Relaxed structures: Cd5S4Se

In Cd5S4Se, every Cd atom was replaced by Mg, Zn or Hg. Each began in the structure of Cd5S4Se, and the atoms and the lattice relaxed within its symmetry.

Mg5S4Se (Imm2), relaxed in PBEsol (VASP):
{"group": "Imm2", "cell": {"a": 4.035, "b": 20.194, "c": 5.696}, "sites": [["Mg", "2b", 0, 0.5, 0.0208], ["Mg", "4d", 0, 0.1046, 0.9951], ["Mg", "4d", 0, 0.3, 0.9949], ["S", "4d", 0, 0.202, 0.2496], ["S", "4d", 0, 0.3975, 0.2507], ["Se", "2a", 0, 0, 0.2486]]}

Hg5S4Se (Imm2), held on the lattice of Cd5S4Se, relaxed in r2SCAN (VASP):
{"group": "Imm2", "cell": {"a": 4.195, "b": 20.988, "c": 5.93}, "sites": [["Hg", "2b", 0, 0.5, 0.0213], ["Hg", "4d", 0, 0.1045, 0.9988], ["Hg", "4d", 0, 0.302, 0.9906], ["S", "4d", 0, 0.2029, 0.2483], ["S", "4d", 0, 0.398, 0.2521], ["Se", "2a", 0, 0, 0.2489]]}

Hg5S4Se (Imm2), held on the lattice of Cd5S4Se, relaxed in PBEsol (VASP):
{"group": "Imm2", "cell": {"a": 4.16, "b": 20.811, "c": 5.88}, "sites": [["Hg", "2b", 0, 0.5, 0.0211], ["Hg", "4d", 0, 0.1044, 0.9977], ["Hg", "4d", 0, 0.3014, 0.9919], ["S", "4d", 0, 0.2026, 0.2488], ["S", "4d", 0, 0.3979, 0.2517], ["Se", "2a", 0, 0, 0.2486]]}
